Crystal record: HfSn2S2TeSe3 (Cm)

HfSn2S2TeSe3 was derived from HfSn2S2Se4 (Cm; itself made from SnSe2 by substitution) by replacing 25% of the Se by Te in an ordered pattern.

How was it computed?
We optimised the atoms and lattice with plane-wave rev-vdW-DF2 in VASP, keeping the symmetry. We then ran r2SCAN+D3(BJ) (VASP) on the result.

Computing times, on virtual CPUs of a shared Intel Xeon server
Method | k-points | One run
rev-vdW-DF2 (VASP) | 9×9×4 | 2 min on 8 CPUs
r2SCAN+D3(BJ) (VASP) | 9×9×4 | 2.2 min on 8 CPUs
HSE06+D3(BJ) (VASP) | 5×5×2 | 18 min on 16 CPUs
One run is the wall time to compute the 9-atom cell from scratch, at fixed geometry with those k-points, plus any analysis of its bands, orbitals and charges, which differs between methods.

The formation energy's elemental references include the S8 molecule. The density of states is a broadened average over interpolated bands, and can be 20% or more from the value at the Fermi level itself.

Where are the atoms?
data_HfSn2S2TeSe3
_symmetry_space_group_name_H-M 'Cm'
_symmetry_Int_Tables_number 8
_cell_length_a 14.114
_cell_length_b 3.745
_cell_length_c 9.153
_cell_angle_alpha 90
_cell_angle_beta 104.27
_cell_angle_gamma 90
loop_
_atom_site_label
_atom_site_fract_x
_atom_site_fract_y
_atom_site_fract_z
S1 0.5177 0 0.8011
S2 0.8097 0 0.8458
Te1 0.2085 0 0.1219
Se1 0.4645 0 0.1934
Se2 0.8649 0 0.4758
Se3 0.1378 0 0.549
Sn1 0.9961 0 0.9922
Sn2 0.6625 0 0.3495
Hf1 0.3383 0 0.6712

What does the calculation predict?
Formation energy (eV/atom): rev-vdW-DF2 gives −0.678
Volume per atom (Å³): rev-vdW-DF2 gives 26.05
Density of states within 0.4 eV of E_F (states/eV per atom): rev-vdW-DF2 gives 0.24, r2SCAN+D3(BJ) gives 0.18

It has no band gap in rev-vdW-DF2.

What is known of its stability?
Its rev-vdW-DF2 energy of mixing from HfSn2S2Se4 and HfSn2S2Te4 in the Cm structure is −3 meV/atom.